Trigonal EuCo12B6 from first principles

The starting structure is that of SmCo12B6 (R-3m), with Sm replaced by Eu.

Method
VASP relaxed the atoms and the lattice in PBE+U, with PBE PAW potentials (B, Co, Eu), a 520 eV cutoff, Gaussian smearing of 0.1 eV, U = 6 eV on Eu f and 5×5×5 k-points along the computed cell's own vectors. The spins are collinear and spin–orbit coupling is left out, so no moment has an orbital part. An atom's moment is the part within a sphere round it, so the atoms' moments needn't add up to the cell's. In a test, such moments on V to Ni lay typically 0.2 to 0.4 μB from measured ordered moments. In a test, a search of spin orders like the one below ended with antiparallel spins for three in four known antiferromagnets, and with parallel ones for seven in eight ferromagnets.

Computing times, on virtual CPUs of a shared Intel Xeon server
Method | k-points | Work | Runs | Total CPU time
PBE+U (VASP) | 5×5×5 | 1 cell of 19 atoms, relaxed | 4 | 23 h
A total includes any relaxation, mostly from another method's geometry, and further runs for band edges, spin states, other properties or references, whose cells and meshes can differ.

The PBE+U formation energy is against the pure elements, each relaxed by the same method, and has no fitted corrections. In a test on known compounds, such values lay typically 0.05 eV per atom from measured enthalpies, and over 0.18 in one case of ten. It doesn't show whether the crystal is stable against other compounds.

Results
Property | Method and value
Net spin moment of the 19-atom cell | PBE+U gives 0.47 μB
Formation energy | PBE+U gives −0.289 eV/atom
Volume | PBE+U gives 10.07 Å³ per atom

In PBE+U the state given has antiparallel spins that don't cancel, and no gap or one of under 0.1 eV. Its spins started with sizes of 2.5 μB on Co and 7 μB on Eu. The crystal was first relaxed from a start with the spin of Eu opposed to those of the 3d metals, and two other patterns of signs were then tried at that geometry. The first state is the one given. The nearest other had parallel spins, with a net moment of 13.93 μB for this cell, and lay 6 meV per atom of Co or Eu above it. So small a difference leaves the true order open. The relaxation kept the symmetry of the atoms and their starting spins. Any distortions of under 0.02 Å were then averaged out.

Structure
The crystal is trigonal (R-3m). Its 19-atom cell in extended XYZ format, in Å:
19
Lattice="4.7165 2.7231 2.4824 -4.7165 2.7231 2.4824 0 -5.4462 2.4824" pbc="T T T"
B -2.079 -1.201 4.632
B 2.079 -1.201 4.632
B 0 2.401 4.632
B 2.079 1.201 2.816
B -2.079 1.201 2.816
B 0 -2.401 2.816
Co 1.729 2.995 3.724
Co -3.459 0 3.724
Co 1.729 -2.995 3.724
Co 3.459 0 3.724
Co -1.729 2.995 3.724
Co -1.729 -2.995 3.724
Co 1.284 0.741 4.698
Co -1.284 0.741 4.698
Co 0 -1.482 4.698
Co -1.284 -0.741 2.75
Co 1.284 -0.741 2.75
Co 0 1.482 2.75
Eu 0 0 0

Spin moments in μB, in the same order of atoms:
PBE+U: −0.04 −0.04 −0.04 −0.04 −0.04 −0.04 0.38 0.38 0.38 0.38 0.38 0.38 0.95 0.95 0.95 0.95 0.95 0.95 −6.66